Hf2TaIr5 (Pbam)

Hf2TaIr5 was modelled from Hf3Rh5 (Pbam) by replacing Rh by Ir, then replacing 33.3% of the Hf by Ta in an ordered pattern.

Method
Our DFT code relaxed the cell in r2SCAN, with our DFT code's soft PAW datasets, plane waves to 500 eV, Gaussian smearing of 0.1 eV. That geometry also served for the hybrid HSE06 (our DFT code). A copy was also relaxed with PBEsol (our DFT code).

Computing times, on virtual CPUs of a shared AMD EPYC server
Method | k-points | One run
r2SCAN (our DFT code) | 5×3×7 | 99 s on 1 CPU
r2SCAN (VASP) | 5×3×7 | not given
PBEsol (our DFT code) | 5×3×7 | 67 s on 1 CPU
HSE06 (our DFT code) | 5×3×7 | 1.8 min on 8 CPUs
One run is the wall time to compute the 16-atom cell from scratch, at fixed geometry with those k-points, plus any analysis of its bands, orbitals and charges, which differs between methods.

HSE06 tends to make a metal's bands too wide and its moments too large, so a GGA is often nearer to measurement. The density of states is a broadened average over interpolated bands, and can be 20% or more from the value at the Fermi level itself.

Structure
The crystal is orthorhombic (Pbam). Its primitive cell in extended XYZ format, in Å:
16
Lattice="5.5956 0 0 0 11.0494 0 0 0 4.1746" pbc="T T T"
Ir 0 5.525 0
Ir 2.798 0 0
Ir 0.352 8.39 0
Ir 5.244 2.659 0
Ir 3.15 8.184 0
Ir 2.446 2.865 0
Ir 1.117 1.178 2.087
Ir 4.479 9.871 2.087
Ir 3.914 4.346 2.087
Ir 1.681 6.703 2.087
Ta 0 0 0
Ta 2.798 5.525 0
Hf 1.008 3.933 2.087
Hf 4.588 7.116 2.087
Hf 3.805 1.592 2.087
Hf 1.79 9.458 2.087

Properties
Formation energy (eV/atom): r2SCAN gives −0.863, PBEsol gives −0.766
Volume per atom (Å³): r2SCAN gives 16.13, PBEsol gives 15.87
Density of states within 0.4 eV of E_F (states/eV per atom): r2SCAN gives 0.43, HSE06 gives 0.32, PBEsol gives 0.48

It has no band gap in r2SCAN. It has none in HSE06 either.

Stability
At 0 K, the machine-learned potential SevenNet-0 finds no imaginary vibration in a supercell of 64 atoms. Its r2SCAN energy of mixing from Hf3Ir5 and Ta3Ir5 in the Pbam structure is −25 meV/atom.